Relaxed structures: Mo3ReS7Te

One point defect at a time was put into Mo3ReS7Te: S vacancy (site 1 of 7); Mo vacancy (next to 4 S and 2 Te). The perfect cell has 24 atoms. Its lattice was held, and the atoms relaxed.

Mo3ReS7Te (Pm), spin-polarized, relaxed in rVV10:
{"group": "Pm", "cell": {"a": 5.646, "b": 3.277, "c": 12.714, "beta": 90.27}, "sites": [["Mo", "1a", 0.1834, 0, 0.2433], ["Mo", "1a", 0.8261, 0, 0.7626], ["Mo", "1b", 0.3382, 0.5, 0.7632], ["Re", "1b", 0.6541, 0.5, 0.2427], ["S", "1a", 0.1658, 0, 0.8818], ["S", "1a", 0.8322, 0, 0.1254], ["S", "1a", 0.8333, 0, 0.3607], ["S", "1b", 0.3331, 0.5, 0.1183], ["S", "1b", 0.3379, 0.5, 0.3677], ["S", "1b", 0.6639, 0.5, 0.64], ["S", "1b", 0.6686, 0.5, 0.8869], ["Te", "1a", 0.1632, 0, 0.6075]]}

A neutral S vacancy (site 1 of 7) in Mo3ReS7Te (Pm), 24-atom cell, spin-polarized, relaxed in rVV10:
23
Lattice="-5.6459 3.2771 -0.0133 5.6459 3.2771 0.0133 -0.0301 -3.2771 -12.7137" pbc="T T T"
S 0.866 1.639 -11.164
S 0.917 -1.639 -11.076
S -1.935 -0.025 -11.149
S 3.711 0.025 -11.135
Re -3.834 -0.058 -9.664
Re 1.812 0.058 -9.651
Mo -0.988 -1.639 -9.587
Mo -1.024 1.639 -9.586
S -2.011 0.004 -8.071
S 0.866 1.639 -8.071
S -2.011 3.273 -8.071
Te -0.899 1.639 -5.003
Te 4.763 1.639 -4.998
S 1.925 0.001 -4.581
S 1.925 3.276 -4.581
Mo 1.01 1.639 -3.028
Mo -1.875 3.279 -3.03
Mo 3.771 3.275 -3.016
Mo 1.013 4.916 -3.025
S -0.904 1.639 -1.517
S -3.738 3.279 -1.458
S -0.902 4.916 -1.518
S 1.907 3.275 -1.444

A neutral Mo vacancy (next to 4 S and 2 Te) in Mo3ReS7Te (Pm), 24-atom cell, spin-polarized, relaxed in rVV10:
23
Lattice="-5.6459 3.2771 -0.0133 5.6459 3.2771 0.0133 -0.0301 -3.2771 -12.7137" pbc="T T T"
S 0.925 -1.649 -11.165
S -1.902 0 -11.249
S 3.724 0 -11.213
S 0.925 1.649 -11.165
Mo -1.029 -1.628 -9.656
Re -3.722 0 -9.672
Re 1.879 0 -9.667
Mo -1.029 1.628 -9.656
S -4.716 1.632 -8.165
S 0.93 1.645 -8.152
S -1.923 0 -8.081
S -1.949 3.277 -8.108
Te 4.791 1.493 -5.011
Te -0.855 1.784 -5.024
S 1.843 0 -4.469
S 2.148 3.277 -4.371
Mo 1.005 1.716 -2.933
Mo -1.928 3.277 -2.899
Mo 1.005 4.838 -2.933
S -1.042 1.544 -1.649
S -1.042 5.01 -1.649
S -3.843 3.277 -1.394
S 1.715 3.277 -1.282
